Relaxed structures: Ba3V2O8

A uniaxial stress strained Ba3V2O8 along [1-100]. Positive strain is tensile. The atoms and the rest of the lattice relaxed, so that the only stress is the imposed one.

Ba3V2O8 (R-3m), relaxed in r2SCAN (VASP):
{"group": "R-3m", "cell": {"a": 5.794, "c": 21.338}, "sites": [["Ba", "3a", 0, 0, 0], ["Ba", "6c", 0, 0, 0.205], ["O", "6c", 0, 0, 0.3274], ["O", "18h", 0.0106, 0.5053, 0.2323], ["V", "6c", 0, 0, 0.4072]]}

Ba3V2O8 (R-3m), relaxed in LAK (VASP):
{"group": "R-3m", "cell": {"a": 5.852, "c": 21.483}, "sites": [["Ba", "3a", 0, 0, 0], ["Ba", "6c", 0, 0, 0.2049], ["O", "6c", 0, 0, 0.3273], ["O", "18h", 0.0115, 0.5058, 0.2324], ["V", "6c", 0, 0, 0.4072]]}

Ba3V2O8 (R-3m), -1% uniaxial strain along [1-100], relaxed in r2SCAN (VASP):
{"group": "C2/m", "cell": {"a": 9.934, "b": 5.815, "c": 7.855, "beta": 114.81}, "sites": [["Ba", "2a", 0, 0, 0], ["Ba", "4i", 0.205, 0, 0.6153], ["O", "4i", 0.1746, 0.5, 0.0177], ["O", "4i", 0.2278, 0.5, 0.6955], ["O", "8j", 0.0153, 0.2587, 0.3025], ["V", "4i", 0.0932, 0.5, 0.7787]]}

Ba3V2O8 (R-3m), -1% uniaxial strain along [1-100], relaxed in PBEsol (VASP):
{"group": "C2/m", "cell": {"a": 9.838, "b": 5.759, "c": 7.786, "beta": 114.8}, "sites": [["Ba", "2a", 0, 0, 0], ["Ba", "4i", 0.2048, 0, 0.615], ["O", "4i", 0.1752, 0.5, 0.0196], ["O", "4i", 0.2288, 0.5, 0.6948], ["O", "8j", 0.0163, 0.2567, 0.3032], ["V", "4i", 0.0932, 0.5, 0.7788]]}

Ba3V2O8 (R-3m), -0.5% uniaxial strain along [1-100], relaxed in r2SCAN (VASP):
{"group": "C2/m", "cell": {"a": 9.984, "b": 5.804, "c": 7.858, "beta": 115.0}, "sites": [["Ba", "2a", 0, 0, 0], ["Ba", "4i", 0.205, 0, 0.6151], ["O", "4i", 0.1736, 0.5, 0.0177], ["O", "4i", 0.2274, 0.5, 0.6961], ["O", "8j", 0.0151, 0.2583, 0.3029], ["V", "4i", 0.0931, 0.5, 0.7785]]}

Ba3V2O8 (R-3m), -0.5% uniaxial strain along [1-100], relaxed in PBEsol (VASP):
{"group": "C2/m", "cell": {"a": 9.888, "b": 5.748, "c": 7.789, "beta": 114.98}, "sites": [["Ba", "2a", 0, 0, 0], ["Ba", "4i", 0.2049, 0, 0.6148], ["O", "4i", 0.1743, 0.5, 0.0197], ["O", "4i", 0.2285, 0.5, 0.6955], ["O", "8j", 0.0161, 0.2563, 0.3036], ["V", "4i", 0.093, 0.5, 0.7786]]}

Ba3V2O8 (R-3m), +0.5% uniaxial strain along [1-100], relaxed in r2SCAN (VASP):
{"group": "C2/m", "cell": {"a": 10.084, "b": 5.783, "c": 7.864, "beta": 115.36}, "sites": [["Ba", "2a", 0, 0, 0], ["Ba", "4i", 0.205, 0, 0.6148], ["O", "4i", 0.1718, 0.5, 0.0179], ["O", "4i", 0.2267, 0.5, 0.6974], ["O", "8j", 0.0149, 0.2576, 0.3035], ["V", "4i", 0.0927, 0.5, 0.7782]]}

Ba3V2O8 (R-3m), +0.5% uniaxial strain along [1-100], relaxed in PBEsol (VASP):
{"group": "C2/m", "cell": {"a": 9.987, "b": 5.727, "c": 7.794, "beta": 115.33}, "sites": [["Ba", "2a", 0, 0, 0], ["Ba", "4i", 0.2049, 0, 0.6145], ["O", "4i", 0.1723, 0.5, 0.0199], ["O", "4i", 0.2278, 0.5, 0.6968], ["O", "8j", 0.0158, 0.2555, 0.3042], ["V", "4i", 0.0927, 0.5, 0.7783]]}

Ba3V2O8 (R-3m), +1% uniaxial strain along [1-100], relaxed in r2SCAN (VASP):
{"group": "C2/m", "cell": {"a": 10.134, "b": 5.772, "c": 7.867, "beta": 115.53}, "sites": [["Ba", "2a", 0, 0, 0], ["Ba", "4i", 0.2049, 0, 0.6147], ["O", "4i", 0.1708, 0.5, 0.018], ["O", "4i", 0.2263, 0.5, 0.6981], ["O", "8j", 0.0147, 0.2572, 0.3038], ["V", "4i", 0.0925, 0.5, 0.7782]]}

Ba3V2O8 (R-3m), +1% uniaxial strain along [1-100], relaxed in PBEsol (VASP):
{"group": "C2/m", "cell": {"a": 10.037, "b": 5.717, "c": 7.797, "beta": 115.5}, "sites": [["Ba", "2a", 0, 0, 0], ["Ba", "4i", 0.2049, 0, 0.6143], ["O", "4i", 0.1714, 0.5, 0.02], ["O", "4i", 0.2275, 0.5, 0.6974], ["O", "8j", 0.0157, 0.2552, 0.3045], ["V", "4i", 0.0926, 0.5, 0.7782]]}

Ba3V2O8 (R-3m), +1% uniaxial strain along [1-100], relaxed in LAK (VASP):
{"group": "C2/m", "cell": {"a": 10.237, "b": 5.831, "c": 7.926, "beta": 115.63}, "sites": [["Ba", "2a", 0, 0, 0], ["Ba", "4i", 0.2049, 0, 0.6143], ["O", "4i", 0.1716, 0.5, 0.0184], ["O", "4i", 0.2265, 0.5, 0.6983], ["O", "8j", 0.0139, 0.258, 0.3033], ["V", "4i", 0.0933, 0.5, 0.7784]]}

Ba3V2O8 (R-3m), +1% uniaxial strain along [1-100], other dimensions held, relaxed in r2SCAN (VASP):
{"group": "C2/m", "cell": {"a": 10.135, "b": 5.793, "c": 7.875, "beta": 115.4}, "sites": [["Ba", "2a", 0, 0, 0], ["Ba", "4i", 0.205, 0, 0.6151], ["O", "4i", 0.1711, 0.5, 0.0179], ["O", "4i", 0.2264, 0.5, 0.6981], ["O", "8j", 0.0145, 0.2578, 0.3033], ["V", "4i", 0.0926, 0.5, 0.7784]]}

Ba3V2O8 (R-3m), +1% uniaxial strain along [1-100], other dimensions held, relaxed in PBEsol (VASP):
{"group": "C2/m", "cell": {"a": 10.037, "b": 5.737, "c": 7.805, "beta": 115.38}, "sites": [["Ba", "2a", 0, 0, 0], ["Ba", "4i", 0.2049, 0, 0.6146], ["O", "4i", 0.1716, 0.5, 0.0196], ["O", "4i", 0.2275, 0.5, 0.6973], ["O", "8j", 0.0155, 0.2557, 0.3041], ["V", "4i", 0.0926, 0.5, 0.7783]]}
